Relaxed structures: TiRu2MoN4

Hydrostatic pressure was applied to TiRu2MoN4. The atoms and the lattice relaxed at each pressure.

TiRu2MoN4 (P-3m1), unstable to distortion according to a learned potential, relaxed in mBEEF (VASP):
{"group": "P-3m1", "cell": {"a": 2.885, "c": 10.956}, "sites": [["Mo", "1b", 0, 0, 0.5], ["N", "2d", "1/3", "2/3", 0.1082], ["N", "2d", "1/3", "2/3", 0.3728], ["Ru", "2c", 0, 0, 0.255], ["Ti", "1a", 0, 0, 0]]}

TiRu2MoN4 (P-3m1), at 3 GPa, relaxed in r2SCAN (VASP):
{"group": "P-3m1", "cell": {"a": 2.877, "c": 11.005}, "sites": [["Mo", "1b", 0, 0, 0.5], ["N", "2d", "1/3", "2/3", 0.1096], ["N", "2d", "1/3", "2/3", 0.3767], ["Ru", "2c", 0, 0, 0.2512], ["Ti", "1a", 0, 0, 0]]}

TiRu2MoN4 (P-3m1), at 3 GPa, relaxed in PBEsol (VASP):
{"group": "P-3m1", "cell": {"a": 2.844, "c": 10.974}, "sites": [["Mo", "1b", 0, 0, 0.5], ["N", "2d", "1/3", "2/3", 0.1121], ["N", "2d", "1/3", "2/3", 0.3769], ["Ru", "2c", 0, 0, 0.2496], ["Ti", "1a", 0, 0, 0]]}

TiRu2MoN4 (P-3m1), at 3 GPa, relaxed in mBEEF (VASP):
{"group": "P-3m1", "cell": {"a": 2.872, "c": 10.934}, "sites": [["Mo", "1b", 0, 0, 0.5], ["N", "2d", "1/3", "2/3", 0.1087], ["N", "2d", "1/3", "2/3", 0.3733], ["Ru", "2c", 0, 0, 0.2542], ["Ti", "1a", 0, 0, 0]]}

TiRu2MoN4 (P-3m1), at 6 GPa, relaxed in r2SCAN (VASP):
{"group": "P-3m1", "cell": {"a": 2.866, "c": 10.984}, "sites": [["Mo", "1b", 0, 0, 0.5], ["N", "2d", "1/3", "2/3", 0.1099], ["N", "2d", "1/3", "2/3", 0.3765], ["Ru", "2c", 0, 0, 0.2508], ["Ti", "1a", 0, 0, 0]]}

TiRu2MoN4 (P-3m1), at 6 GPa, relaxed in PBEsol (VASP):
{"group": "P-3m1", "cell": {"a": 2.833, "c": 10.958}, "sites": [["Mo", "1b", 0, 0, 0.5], ["N", "2d", "1/3", "2/3", 0.1124], ["N", "2d", "1/3", "2/3", 0.3769], ["Ru", "2c", 0, 0, 0.2491], ["Ti", "1a", 0, 0, 0]]}

TiRu2MoN4 (P-3m1), at 6 GPa, relaxed in mBEEF (VASP):
{"group": "P-3m1", "cell": {"a": 2.859, "c": 10.919}, "sites": [["Mo", "1b", 0, 0, 0.5], ["N", "2d", "1/3", "2/3", 0.1092], ["N", "2d", "1/3", "2/3", 0.3736], ["Ru", "2c", 0, 0, 0.2535], ["Ti", "1a", 0, 0, 0]]}

TiRu2MoN4 (P-3m1), at 9 GPa, relaxed in r2SCAN (VASP):
{"group": "P-3m1", "cell": {"a": 2.856, "c": 10.964}, "sites": [["Mo", "1b", 0, 0, 0.5], ["N", "2d", "1/3", "2/3", 0.1102], ["N", "2d", "1/3", "2/3", 0.3763], ["Ru", "2c", 0, 0, 0.2505], ["Ti", "1a", 0, 0, 0]]}

TiRu2MoN4 (P-3m1), at 9 GPa, relaxed in PBEsol (VASP):
{"group": "P-3m1", "cell": {"a": 2.823, "c": 10.941}, "sites": [["Mo", "1b", 0, 0, 0.5], ["N", "2d", "1/3", "2/3", 0.1126], ["N", "2d", "1/3", "2/3", 0.3766], ["Ru", "2c", 0, 0, 0.2489], ["Ti", "1a", 0, 0, 0]]}

TiRu2MoN4 (P-3m1), at 9 GPa, relaxed in mBEEF (VASP):
{"group": "P-3m1", "cell": {"a": 2.846, "c": 10.902}, "sites": [["Mo", "1b", 0, 0, 0.5], ["N", "2d", "1/3", "2/3", 0.1097], ["N", "2d", "1/3", "2/3", 0.3738], ["Ru", "2c", 0, 0, 0.2529], ["Ti", "1a", 0, 0, 0]]}

TiRu2MoN4 (P-3m1), at 12 GPa, relaxed in r2SCAN (VASP):
{"group": "P-3m1", "cell": {"a": 2.846, "c": 10.946}, "sites": [["Mo", "1b", 0, 0, 0.5], ["N", "2d", "1/3", "2/3", 0.1104], ["N", "2d", "1/3", "2/3", 0.3761], ["Ru", "2c", 0, 0, 0.2502], ["Ti", "1a", 0, 0, 0]]}

TiRu2MoN4 (P-3m1), at 12 GPa, relaxed in PBEsol (VASP):
{"group": "P-3m1", "cell": {"a": 2.813, "c": 10.924}, "sites": [["Mo", "1b", 0, 0, 0.5], ["N", "2d", "1/3", "2/3", 0.1128], ["N", "2d", "1/3", "2/3", 0.3764], ["Ru", "2c", 0, 0, 0.2487], ["Ti", "1a", 0, 0, 0]]}

TiRu2MoN4 (P-3m1), at 12 GPa, relaxed in mBEEF (VASP):
{"group": "P-3m1", "cell": {"a": 2.835, "c": 10.886}, "sites": [["Mo", "1b", 0, 0, 0.5], ["N", "2d", "1/3", "2/3", 0.11], ["N", "2d", "1/3", "2/3", 0.3738], ["Ru", "2c", 0, 0, 0.2524], ["Ti", "1a", 0, 0, 0]]}
